Relaxed structures: AgCN4H4

In AgCN4H4, one Ag atom in 4 was replaced by Cd, Pt or Hg. All runs used one cell of 40 atoms, in which the atoms and the lattice relaxed.

AgCN4H4 (P-1), relaxed in r2SCAN+D3(BJ):
{"group": "P-1", "cell": {"a": 5.631, "b": 5.957, "c": 6.342, "alpha": 67.53, "beta": 73.66, "gamma": 86.77}, "sites": [["Ag", "2i", 0.0678, 0.0697, 0.2411], ["C", "2i", 0.3851, 0.5723, 0.0006], ["H", "2i", 0.0263, 0.5404, 0.2059], ["H", "2i", 0.2186, 0.4242, 0.3587], ["H", "2i", 0.3312, 0.6059, 0.839], ["H", "2i", 0.4263, 0.7501, 0.0004], ["N", "2i", 0.1783, 0.4386, 0.2075], ["N", "2i", 0.2043, 0.177, 0.7714], ["N", "2i", 0.3655, 0.788, 0.4093], ["N", "2i", 0.4208, 0.1917, 0.6788]]}

AgCN4H4 (P-1), relaxed in rVV10:
{"group": "P-1", "cell": {"a": 5.703, "b": 5.989, "c": 6.428, "alpha": 67.64, "beta": 74.08, "gamma": 86.55}, "sites": [["Ag", "2i", 0.0676, 0.0732, 0.2419], ["C", "2i", 0.3859, 0.5729, 0.0013], ["H", "2i", 0.0311, 0.5442, 0.2065], ["H", "2i", 0.2251, 0.4263, 0.3571], ["H", "2i", 0.3288, 0.6067, 0.8421], ["H", "2i", 0.4268, 0.7504, 0.0017], ["N", "2i", 0.1823, 0.4406, 0.2075], ["N", "2i", 0.1965, 0.1802, 0.7684], ["N", "2i", 0.3747, 0.7848, 0.408], ["N", "2i", 0.4126, 0.1941, 0.6779]]}

AgCN4H4 (P-1), relaxed in r2SCAN+D3(BJ)-ATM:
{"group": "P-1", "cell": {"a": 5.642, "b": 5.975, "c": 6.361, "alpha": 67.53, "beta": 73.52, "gamma": 86.84}, "sites": [["Ag", "2i", 0.0676, 0.0697, 0.2409], ["C", "2i", 0.3852, 0.5718, 0.0005], ["H", "2i", 0.0265, 0.5391, 0.2055], ["H", "2i", 0.2179, 0.4233, 0.3578], ["H", "2i", 0.3322, 0.605, 0.8392], ["H", "2i", 0.4258, 0.7491, 0.0004], ["N", "2i", 0.1782, 0.4379, 0.2068], ["N", "2i", 0.2042, 0.177, 0.7706], ["N", "2i", 0.3654, 0.7891, 0.4076], ["N", "2i", 0.4208, 0.1911, 0.6792]]}

Cd substituting for Ag in AgCN4H4 (P-1), 1 in 4, spin-polarized, relaxed in r2SCAN+D3(BJ)-ATM:
40
Lattice="-1.4306 3.7214 -5.5493 3.9393 -2.3877 -5.8445 -5.9943 -6.0838 0.2462" pbc="T T T"
N 1.563 0.754 -10.162
Cd -2.555 -3.804 -9.664
N 0.547 0.865 -9.562
H -1.438 -1.22 -9.379
N 1.164 -2.015 -7.974
H 2.184 0.241 -7.64
N 0.141 -1.936 -7.408
Ag -2.627 -3.362 -6.947
N -0.892 -1.836 -6.836
H -0.206 -5.25 -6.743
N -2.906 0.589 -6.668
H -2.479 -6.149 -6.552
N -3.306 -5.553 -6.558
H -2.067 0.01 -6.641
H 0.002 0.768 -6.551
H 0.601 -3.929 -5.911
C 0.355 -4.994 -5.84
C 0.581 1.031 -5.665
H 1.62 -0.842 -5.58
H -5.168 -3.989 -5.499
C -3.732 0.313 -5.483
C -4.132 -5.858 -5.382
H -3.963 -0.755 -5.407
N -0.484 -5.266 -4.669
H -1.324 -4.689 -4.711
H -3.17 0.582 -4.587
H -3.566 -5.613 -4.479
N -0.231 0.766 -4.466
H -1.07 1.347 -4.49
N -2.493 -2.892 -4.396
Ag -0.84 -1.382 -4.216
N -3.534 -2.875 -3.834
H -5.711 -4.98 -3.409
N 0.974 -2.752 -3.42
N -4.57 -2.893 -3.29
N -3.234 -5.592 -2.022
H -1.971 -3.459 -1.944
N -4.202 -5.593 -1.383
Ag -0.947 -0.933 -1.327
N -5.192 -5.582 -0.711

Pt substituting for Ag in AgCN4H4 (P-1), 1 in 4, spin-polarized, relaxed in r2SCAN+D3(BJ):
40
Lattice="-1.8385 3.7815 -5.5991 3.7836 -2.1986 -5.4445 -6.1104 -5.7717 0.0937" pbc="T T T"
Pt -3.659 -3.042 -9.81
N 1.161 1.145 -9.72
N 0.064 1.304 -9.261
H -2.08 -1.163 -8.978
N 0.939 -1.945 -7.675
N -5.202 -1.585 -7.588
H 1.83 0.388 -7.598
N -0.171 -1.797 -7.351
Ag -2.858 -3.139 -7.092
N -1.29 -1.589 -7.016
N -3.769 -5.106 -6.671
H -2.971 -5.74 -6.614
H -2.516 0.122 -6.577
N -3.372 0.672 -6.626
H -0.295 1.224 -6.468
H -0.383 -4.981 -6.311
C 0.306 1.367 -5.566
C -4.601 -5.317 -5.482
H 1.168 -0.587 -5.522
C 0.143 -4.759 -5.382
H 0.377 -3.689 -5.389
H -5.484 -3.36 -5.441
C -4.2 0.42 -5.438
H -4.439 -0.643 -5.327
H -3.982 -5.145 -4.599
H -3.632 0.721 -4.556
N -0.529 1.048 -4.396
H -1.337 1.673 -4.385
N -0.759 -5.054 -4.254
N -2.605 -2.725 -4.3
Ag -1.269 -1.021 -4.279
H -1.479 -4.319 -4.234
N -3.628 -2.671 -3.679
H -6.111 -4.473 -3.468
N 0.825 -2.409 -3.24
N -4.63 -2.66 -3.098
H -2.023 -3.468 -1.843
N -4.399 -5.301 -1.475
Ag -0.975 -0.969 -1.353
N -5.469 -5.204 -0.936

Pt substituting for Ag in AgCN4H4 (P-1), 1 in 4, spin-polarized, relaxed in r2SCAN+D3(BJ)-ATM:
40
Lattice="-1.8469 3.7901 -5.6238 3.7861 -2.2074 -5.4663 -6.1188 -5.7856 0.0873" pbc="T T T"
Pt -3.671 -3.054 -9.859
N 1.159 1.145 -9.76
N 0.061 1.304 -9.302
H -2.089 -1.178 -9.028
N 0.934 -1.953 -7.701
H 1.824 0.39 -7.622
N -0.179 -1.807 -7.384
Ag -2.863 -3.154 -7.137
N -1.301 -1.601 -7.057
N -3.782 -5.116 -6.703
N -3.384 0.676 -6.658
H -2.984 -5.752 -6.646
H -2.53 0.122 -6.613
H -0.299 1.225 -6.489
H -0.384 -4.996 -6.337
C 0.302 1.369 -5.587
C -4.612 -5.327 -5.513
H -5.499 -3.371 -5.467
H 1.167 -0.584 -5.546
C -4.212 0.419 -5.47
C 0.142 -4.777 -5.407
H 0.377 -3.708 -5.41
H -4.45 -0.645 -5.363
H -3.992 -5.155 -4.63
H -3.643 0.717 -4.587
N -0.533 1.047 -4.417
H -1.342 1.671 -4.406
N -0.76 -5.076 -4.279
H -1.479 -4.339 -4.257
N -2.603 -2.731 -4.311
Ag -1.275 -1.021 -4.293
N -3.629 -2.676 -3.696
H -6.125 -4.487 -3.495
N 0.83 -2.417 -3.257
N -4.633 -2.665 -3.121
N -3.381 -5.377 -1.994
H -2.028 -3.468 -1.852
N -4.416 -5.311 -1.48
Ag -0.975 -0.972 -1.355
N -5.486 -5.214 -0.94

Hg substituting for Ag in AgCN4H4 (P-1), 1 in 4, relaxed in r2SCAN+D3(BJ):
40
Lattice="-1.5569 3.7171 -5.7062 3.8353 -2.2356 -5.7925 -6.0518 -5.958 0.2036" pbc="T T T"
N 1.273 0.837 -10.357
Hg -2.813 -3.561 -9.736
N 0.306 1.024 -9.699
H -1.581 -0.949 -9.378
N 0.986 -1.92 -8.081
N -4.77 -1.942 -7.801
H 1.983 0.381 -7.764
N -0.056 -1.849 -7.559
Ag -2.728 -3.248 -6.95
N -1.102 -1.73 -7.009
H -2.722 -5.967 -6.765
H -2.306 -0.007 -6.829
N -3.141 0.579 -6.841
N -3.526 -5.335 -6.735
H -0.406 -4.983 -6.57
H -0.113 1.044 -6.596
H 0.539 -3.704 -5.819
C 0.225 -4.751 -5.71
H 1.42 -0.718 -5.722
C 0.49 1.212 -5.7
H -4.24 -0.733 -5.58
C -3.937 0.32 -5.635
C -4.327 -5.623 -5.537
H -5.263 -3.691 -5.501
H -3.322 0.526 -4.757
H -3.711 -5.45 -4.65
N -0.551 -4.948 -4.494
H -1.39 -4.366 -4.503
N -2.579 -2.75 -4.5
N -0.326 0.901 -4.517
H -1.159 1.491 -4.521
Ag -0.99 -1.214 -4.306
N -3.529 -2.784 -3.78
H -5.866 -4.782 -3.477
N 0.899 -2.52 -3.349
N -4.464 -2.846 -3.092
H -2.11 -3.47 -1.939
N -4.277 -5.571 -1.627
Ag -0.938 -0.993 -1.386
N -5.348 -5.438 -1.132

Hg substituting for Ag in AgCN4H4 (P-1), 1 in 4, relaxed in rVV10:
40
Lattice="-1.5208 3.7316 -5.7787 3.9097 -2.2434 -5.9101 -6.1531 -6.0319 0.2389" pbc="T T T"
N 1.393 0.79 -10.508
Hg -2.783 -3.596 -9.876
N 0.418 0.982 -9.838
H -1.491 -0.94 -9.536
N 0.977 -1.918 -8.203
N -4.827 -1.99 -7.876
H 2.028 0.38 -7.879
N -0.071 -1.862 -7.666
N -1.126 -1.753 -7.096
Ag -2.748 -3.311 -7.027
H -2.312 -0.053 -6.934
N -3.146 0.554 -6.936
H -2.761 -6.056 -6.85
N -3.569 -5.414 -6.811
H -0.396 -5 -6.674
H -0.075 1.051 -6.673
H 0.585 -3.728 -5.931
C 0.256 -4.777 -5.818
H 1.476 -0.734 -5.822
C 0.544 1.212 -5.776
H -4.264 -0.763 -5.673
C -3.947 0.293 -5.714
C -4.37 -5.706 -5.594
H -5.307 -3.758 -5.537
H -3.317 0.483 -4.834
H -3.738 -5.541 -4.708
N -0.511 -4.961 -4.579
H -1.36 -4.376 -4.583
N -0.273 0.902 -4.576
H -1.111 1.503 -4.572
N -2.568 -2.784 -4.544
Ag -0.977 -1.22 -4.358
N -3.531 -2.817 -3.817
H -5.905 -4.86 -3.493
N 0.967 -2.577 -3.403
N -4.478 -2.883 -3.126
H -2.167 -3.494 -1.969
N -4.388 -5.634 -1.638
Ag -0.936 -1.028 -1.399
N -5.48 -5.491 -1.154

Hg substituting for Ag in AgCN4H4 (P-1), 1 in 4, relaxed in r2SCAN+D3(BJ)-ATM:
40
Lattice="-1.5596 3.7302 -5.7261 3.8397 -2.245 -5.8131 -6.0573 -5.9783 0.2034" pbc="T T T"
N 1.278 0.84 -10.394
Hg -2.817 -3.573 -9.761
N 0.308 1.028 -9.739
H -1.581 -0.958 -9.42
N 0.984 -1.931 -8.103
N -4.776 -1.95 -7.816
H 1.984 0.389 -7.784
N -0.059 -1.859 -7.584
Ag -2.732 -3.259 -6.971
N -1.107 -1.74 -7.037
H -2.311 0 -6.854
N -3.145 0.587 -6.865
H -2.727 -5.981 -6.786
N -3.53 -5.349 -6.755
H -0.404 -5.003 -6.593
H -0.115 1.043 -6.614
H 0.538 -3.722 -5.841
C 0.226 -4.77 -5.733
H 1.424 -0.717 -5.744
C -3.941 0.326 -5.657
C 0.489 1.211 -5.718
C -4.332 -5.641 -5.557
H -4.241 -0.728 -5.603
H -5.273 -3.711 -5.518
H -3.325 0.534 -4.78
H -3.716 -5.468 -4.67
N -0.549 -4.97 -4.515
H -1.388 -4.387 -4.524
N -2.578 -2.758 -4.519
N -0.326 0.897 -4.535
H -1.159 1.488 -4.536
Ag -0.991 -1.22 -4.32
N -3.53 -2.794 -3.8
H -5.871 -4.807 -3.494
N 0.902 -2.528 -3.371
N -4.464 -2.859 -3.113
H -2.113 -3.474 -1.942
N -4.283 -5.592 -1.627
Ag -0.938 -0.997 -1.39
N -5.356 -5.458 -1.138
